Crystal record: MnTl2O4 (Fd-3m)

The starting structure is that of MnIn2O4 (Fd-3m), with In replaced by Tl.

VASP relaxed the atoms and the lattice in PBE+U, with PBE PAW potentials (O, Mn_pv, Tl_d), a 520 eV cutoff, Gaussian smearing of 0.05 eV, U = 3.9 eV on Mn d and 4×4×4 k-points along the computed cell's own vectors. r2SCAN was run once at that geometry, with no U, from the same starting spins. The spins are collinear and spin–orbit coupling is left out, so no moment has an orbital part. An atom's moment is the part within a sphere round it, so the atoms' moments needn't add up to the cell's. In a test, such moments on V to Ni lay typically 0.2 to 0.4 μB from measured ordered moments. In a test, a search of spin orders like the one below ended with antiparallel spins for three in four known antiferromagnets, and with parallel ones for seven in eight ferromagnets.

Computing times, on virtual CPUs of a shared Intel Xeon server
Method | k-points | Work | Runs | Total CPU time
PBE+U (VASP) | 4×4×4 | 1 cell of 14 atoms, relaxed | 8 | 2.4 h
r2SCAN (VASP) | 4×4×4 | 1 cell of 14 atoms, fixed geometry | 1 | 9.1 min
A total includes any relaxation, mostly from another method's geometry, and further runs for band edges, spin states, other properties or references, whose cells and meshes can differ.

In a metal, r2SCAN tends to overstate moments. The PBE+U formation energy is against the pure elements, each relaxed by the same method but with no U on Mn. It includes the fitted corrections of Wang et al. (2021) that the Materials Project uses: −0.687 eV for each O and −1.668 eV for each Mn. In a test on known compounds, such values lay typically 0.05 eV per atom from measured enthalpies, and over 0.18 in one case of ten. It doesn't show whether the crystal is stable against other compounds.

Net spin moment of the 14-atom cell: PBE+U gives 0.00 μB, r2SCAN gives 0.00 μB
Formation energy: PBE+U gives −1.318 eV/atom
Volume: PBE+U gives 15.07 Å³ per atom

In PBE+U the state given has antiparallel spins that cancel, and no gap or one of under 0.1 eV. Its spins started with sizes of 5 μB on Mn. The crystal was first relaxed from a start with parallel spins, and two other patterns of signs were then tried at that geometry. The lower lay 16 meV per atom of Mn below the first state, so it was relaxed in its turn and is the one given. The first had parallel spins, with a net moment of 9.97 μB for this cell. An order that wasn't tried may lie lower. The relaxation kept the symmetry of the atoms and their starting spins. Any distortions of under 0.02 Å were then averaged out.

The crystal is cubic (Fd-3m). Its 14-atom cell in extended XYZ format, in Å:
14
Lattice="0 4.7253 4.7253 4.7253 0 4.7253 4.7253 4.7253 0" pbc="T T T"
O 3.501 5.95 5.95
O 5.864 5.864 8.312
O 3.501 3.501 3.501
O 5.95 3.501 5.95
O 5.864 8.312 5.864
O 8.312 8.312 8.312
O 5.95 5.95 3.501
O 8.312 5.864 5.864
Mn 7.088 7.088 7.088
Mn 4.725 4.725 4.725
Tl 1.181 3.544 3.544
Tl 3.544 1.181 3.544
Tl 1.181 1.181 1.181
Tl 3.544 3.544 1.181

Spin moments in μB, in the same order of atoms:
PBE+U: 0.00 0.00 0.00 0.00 0.00 0.00 0.00 0.00 4.57 −4.57 0.00 0.00 0.00 0.00
r2SCAN: −0.02 0.02 −0.02 −0.02 0.02 0.02 −0.02 0.02 4.45 −4.45 0.00 0.00 0.00 0.00